Relaxed structures: Ta3Ru

In Ta3Ru, one Ru atom in 8 was replaced by Fe, Ag or Au. All runs used one cell of 32 atoms, in which the atoms and the lattice relaxed.

Ta3Ru (P4/mmm), relaxed in PBEsol (Quantum ESPRESSO):
{"group": "P4/mmm", "cell": {"a": 3.185, "c": 6.496}, "sites": [["Ru", "1b", 0, 0, 0.5], ["Ta", "1a", 0, 0, 0], ["Ta", "2h", 0.5, 0.5, 0.2571]]}

Fe substituting for Ru in Ta3Ru (P4/mmm), 1 in 8, spin-polarized, relaxed in PBEsol (Quantum ESPRESSO):
{"group": "I4/mmm", "cell": {"a": 8.995, "c": 12.968}, "sites": [["Fe", "2a", 0, 0, 0], ["Ru", "2b", 0, 0, 0.5], ["Ru", "4c", 0, 0.5, 0], ["Ru", "8h", 0.2496, 0.2496, 0.5], ["Ta", "4d", 0, 0.5, 0.25], ["Ta", "4e", 0, 0, 0.2493], ["Ta", "8f", 0.25, 0.25, 0.25], ["Ta", "16n", 0, 0.248, 0.12], ["Ta", "16n", 0, 0.2502, 0.3784]]}

Ag substituting for Ru in Ta3Ru (P4/mmm), 1 in 8, relaxed in PBEsol (Quantum ESPRESSO):
{"group": "I4/mmm", "cell": {"a": 9.059, "c": 12.942}, "sites": [["Ag", "2a", 0, 0, 0], ["Ru", "2b", 0, 0, 0.5], ["Ru", "4c", 0, 0.5, 0], ["Ru", "8h", 0.2466, 0.2466, 0.5], ["Ta", "4d", 0, 0.5, 0.25], ["Ta", "4e", 0, 0, 0.2484], ["Ta", "8f", 0.25, 0.25, 0.25], ["Ta", "16n", 0, 0.2495, 0.3779], ["Ta", "16n", 0, 0.2538, 0.1218]]}

Au substituting for Ru in Ta3Ru (P4/mmm), 1 in 8, relaxed in PBEsol (Quantum ESPRESSO):
{"group": "I4/mmm", "cell": {"a": 9.069, "c": 12.92}, "sites": [["Au", "2a", 0, 0, 0], ["Ru", "2b", 0, 0, 0.5], ["Ru", "4c", 0, 0.5, 0], ["Ru", "8h", 0.2456, 0.2456, 0.5], ["Ta", "4d", 0, 0.5, 0.25], ["Ta", "4e", 0, 0, 0.2477], ["Ta", "8f", 0.25, 0.25, 0.25], ["Ta", "16n", 0, 0.2494, 0.3776], ["Ta", "16n", 0, 0.2543, 0.1218]]}
